Monoclinic In6Al4P7NAs2 from first principles

This crystal was derived from In3Al2N4As (R3m; itself made from InN by substitution) by replacing 87.5% of the N by P in an ordered pattern.

VASP relaxed the cell in r2SCAN, with PBE PAW potentials (N, Al, P, As, In_d), a 520 eV cutoff, Gaussian smearing of 0.1 eV. That geometry also served for the hybrid HSE06 (VASP). A copy was also relaxed with PBEsol (VASP).

Computing times, on virtual CPUs of a shared Intel Xeon server
Method | k-points | One run
r2SCAN (VASP) | 9×5×2 | 7.5 min on 16 CPUs
PBEsol (VASP) | 9×5×2 | 5 min on 8 CPUs
HSE06 (VASP) | 5×3×1 | 15 min on 16 CPUs
One run is the wall time to compute the 20-atom cell from scratch, at fixed geometry with those k-points, plus any analysis of its bands, orbitals and charges, which differs between methods.

A machine-learned potential finds that this structure, once disturbed, distorts and gains at least 26 meV per atom. The formation energy's elemental references include orthorhombic P.

Property | r2SCAN | HSE06 | PBEsol
Band gap (eV) | 0.18 | 0.49 | 0.00
Formation energy (eV/atom) | −0.407 | n/a | −0.254
Volume per atom (Å³) | 22.85 | n/a | 22.65

The r2SCAN gap is so narrow that the bands may be crossed or inverted.

At 0 K, the machine-learned potential PET-OMAD-S finds it unstable, with imaginary vibration at the zone centre (down to 166i cm⁻¹).

The crystal is monoclinic (Pm). Its primitive cell in fractional coordinates:
a, b, c = 4.011, 6.938, 16.58 Å; α, β, γ = 97.87°, 90°, 90°
P 0 0.0359 0.1359
P 0.5 0.5563 0.1324
P 0 0.8464 0.5478
P 0.5 0.3488 0.5413
P 0 0.2585 0.7544
P 0.5 0.7447 0.7596
P 0.5 0.1475 0.9604
N 0 0.6652 0.9596
Al 0 0.9533 0.9921
Al 0.5 0.5367 0.9909
Al 0 0.7969 0.4041
Al 0.5 0.3034 0.3985
As 0.5 0.9512 0.3576
As 0 0.4502 0.3466
In 0.5 0.9027 0.1992
In 0 0.3939 0.1841
In 0 0.2038 0.6002
In 0.5 0.6961 0.6051
In 0.5 0.101 0.8074
In 0 0.6075 0.823